Computed properties of LaSc2InN4 (I4/mmm)

This crystal was modelled from YSc2InN4 (I4/mmm; itself made from YSc3N4 by substitution) by replacing Y by La.

Method
We optimised the atoms and lattice with plane-wave r2SCAN in VASP, keeping the symmetry. We then ran G0W0@HSE06 (VASP) on the result. For comparison we relaxed it with PBEsol (VASP).

Computing times, on virtual CPUs of a shared AMD EPYC server
Method | k-points | One run
r2SCAN (VASP) | 10×10×10 | 4.7 min on 6 CPUs
PBEsol (VASP) | 10×10×10 | 4.4 min on 2 CPUs
HSE06 (VASP) | 6×6×6 | 2.5 h on 16 CPUs
G0W0@HSE06 (VASP) | 3×3×3 | 27 min on 16 CPUs
evGW@r2SCAN (VASP) | 3×3×3 | 19 min on 16 CPUs
One run is the wall time to compute the 8-atom cell from scratch, at fixed geometry with those k-points, plus any analysis of its bands, orbitals and charges, which differs between methods.

A machine-learned potential finds that this structure, once disturbed, distorts and gains at least 29 meV per atom. The G0W0@HSE06 gap is rough, as its basis and k-mesh aren't fully converged.

Structure
The crystal is tetragonal (I4/mmm). Its primitive cell in extended XYZ format, in Å:
8
Lattice="-2.4282 2.4282 4.6725 2.4282 -2.4282 4.6725 2.4282 2.4282 -4.6725" pbc="T T T"
N 2.428 0 0
N 0 0 2.44
N 0 2.428 0
N 0 0 6.905
Sc 2.428 0 2.336
Sc 0 2.428 2.336
La 0 0 0
In 0 0 4.673

La has 6 N at 2.43 to 2.44 Å; Sc has 6 N at 2.34 to 2.43 Å; In has 6 N at 2.23 to 2.43 Å.

Properties
Band gap (eV): r2SCAN gives 0.37, G0W0@HSE06 gives 1.05, PBEsol gives 0.00
Formation energy (eV/atom): r2SCAN gives −1.269, PBEsol gives −1.147
Volume per atom (Å³): r2SCAN gives 13.78, PBEsol gives 13.50
Harmonic-mean electron mass (m_e): r2SCAN gives 0.384
Highest TO phonon at Γ (cm⁻¹): PBEsol gives 540

In r2SCAN the valence edge is mainly N p; the conduction edge is mainly Sc d. evGW@r2SCAN tends to overestimate gaps. The self-consistent evGW@r2SCAN in the program VASP gives a band gap of 1.16 eV.

Stability
At 0 K, PBEsol finds it unstable against strain.